Relaxed structures: Ga6P2AsSb3

One point defect at a time was put into Ga6P2AsSb3: Ga-on-P antisite (site 1 of 2); Ga vacancy (site 6 of 6). The perfect cell has 36 atoms. Its lattice was held, and the atoms relaxed.

A neutral Ga-on-P antisite (site 1 of 2) in Ga6P2AsSb3 (P3m1), 36-atom cell, spin-polarized, relaxed in PBEsol (VASP):
{"group": "P31m", "cell": {"a": 7.128, "c": 20.173}, "sites": [["As", "3c", 0, 0.3352, 0.5267], ["Ga", "1a", 0, 0, 0.0066], ["Ga", "1a", 0, 0, 0.3675], ["Ga", "1a", 0, 0, 0.4904], ["Ga", "2b", "1/3", "2/3", 0.0077], ["Ga", "2b", "1/3", "2/3", 0.4863], ["Ga", "3c", 0, 0.3326, 0.1894], ["Ga", "3c", 0, 0.3346, 0.6471], ["Ga", "3c", 0, 0.6613, 0.3417], ["Ga", "3c", 0, 0.6663, 0.8274], ["P", "2b", "1/3", "2/3", 0.3698], ["P", "3c", 0, 0.6653, 0.222], ["Sb", "1a", 0, 0, 0.8767], ["Sb", "2b", "1/3", "2/3", 0.8773], ["Sb", "3c", 0, 0.3322, 0.057], ["Sb", "3c", 0, 0.6681, 0.6976]]}

A neutral Ga vacancy (site 6 of 6) in Ga6P2AsSb3 (P3m1), 36-atom cell, relaxed in PBEsol (VASP):
{"group": "P31m", "cell": {"a": 7.128, "c": 20.173}, "sites": [["As", "1a", 0, 0, 0.5244], ["As", "2b", "1/3", "2/3", 0.5233], ["Ga", "1a", 0, 0, 0.6465], ["Ga", "2b", "1/3", "2/3", 0.1743], ["Ga", "2b", "1/3", "2/3", 0.6448], ["Ga", "3c", 0, 0.3313, 0.8283], ["Ga", "3c", 0, 0.3313, 0.332], ["Ga", "3c", 0, 0.6672, 0.4841], ["Ga", "3c", 0, 0.7567, 0.0163], ["P", "3c", 0, 0.3425, 0.2143], ["P", "3c", 0, 0.6662, 0.3662], ["Sb", "1a", 0, 0, 0.1567], ["Sb", "2b", "1/3", "2/3", 0.0433], ["Sb", "3c", 0, 0.3352, 0.6972], ["Sb", "3c", 0, 0.6684, 0.8825]]}
